Relaxed structures: YSc6AlN8

Shear strain was applied to YSc6AlN8 between [001] and [100]. The strain is the decrease of the right angle between them, in hundredths of a radian. Indices refer to the conventional cell of the ordered crystal (Pmm2). Only the atoms relaxed in the strained cells.

YSc6AlN8 (Pmm2), +1.5% shear strain between [001] and [100], relaxed in PBE (VASP):
{"group": "Pm", "cell": {"a": 3.187, "b": 4.562, "c": 12.782, "beta": 90.86}, "sites": [["Al", "1b", 0.5, 0.5, 0.877], ["N", "1a", 0.4974, 0, 0.1197], ["N", "1a", 0.4994, 0, 0.3652], ["N", "1a", 0.5003, 0, 0.8777], ["N", "1a", 0.5035, 0, 0.6371], ["N", "1b", 0.0013, 0.5, 0.503], ["N", "1b", 0.0073, 0.5, 0.7632], ["N", "1b", 0.993, 0.5, 0.9901], ["N", "1b", 0.9973, 0.5, 0.2445], ["Sc", "1a", 0.0031, 0, 0.7591], ["Sc", "1a", 0.9976, 0, 0.9959], ["Sc", "1a", 0.9977, 0, 0.2434], ["Sc", "1b", 0.4962, 0.5, 0.1177], ["Sc", "1b", 0.5005, 0.5, 0.3688], ["Sc", "1b", 0.504, 0.5, 0.6357], ["Y", "1a", 0.0015, 0, 0.5017]]}

YSc6AlN8 (Pmm2), +3% shear strain between [001] and [100], relaxed in PBE (VASP):
{"group": "Pm", "cell": {"a": 3.187, "b": 4.562, "c": 12.783, "beta": 91.72}, "sites": [["Al", "1b", 0.5002, 0.5, 0.8769], ["N", "1a", 0.495, 0, 0.1197], ["N", "1a", 0.4988, 0, 0.3652], ["N", "1a", 0.5006, 0, 0.8777], ["N", "1a", 0.5067, 0, 0.637], ["N", "1b", 0.0013, 0.5, 0.5031], ["N", "1b", 0.0138, 0.5, 0.7631], ["N", "1b", 0.9864, 0.5, 0.9903], ["N", "1b", 0.9947, 0.5, 0.2446], ["Sc", "1a", 0.0062, 0, 0.759], ["Sc", "1a", 0.9955, 0, 0.2435], ["Sc", "1a", 0.9955, 0, 0.9959], ["Sc", "1b", 0.4926, 0.5, 0.1177], ["Sc", "1b", 0.5013, 0.5, 0.3688], ["Sc", "1b", 0.5082, 0.5, 0.6356], ["Y", "1a", 0.0031, 0, 0.5017]]}

YSc6AlN8 (Pmm2), +4.5% shear strain between [001] and [100], relaxed in PBE (VASP):
{"group": "Pm", "cell": {"a": 3.188, "b": 4.562, "c": 12.785, "beta": 92.58}, "sites": [["Al", "1b", 0.505, 0.5, 0.8762], ["N", "1a", 0.4927, 0, 0.1197], ["N", "1a", 0.4987, 0, 0.3651], ["N", "1a", 0.5018, 0, 0.8776], ["N", "1a", 0.5101, 0, 0.6369], ["N", "1b", 0.0176, 0.5, 0.7637], ["N", "1b", 0.9783, 0.5, 0.9912], ["N", "1b", 0.9902, 0.5, 0.2452], ["N", "1b", 0.9928, 0.5, 0.5042], ["Sc", "1a", 0.01, 0, 0.7588], ["Sc", "1a", 0.9937, 0, 0.2434], ["Sc", "1a", 0.9938, 0, 0.996], ["Sc", "1b", 0.4898, 0.5, 0.1173], ["Sc", "1b", 0.5047, 0.5, 0.3682], ["Sc", "1b", 0.5146, 0.5, 0.635], ["Y", "1a", 0.0062, 0, 0.5015]]}
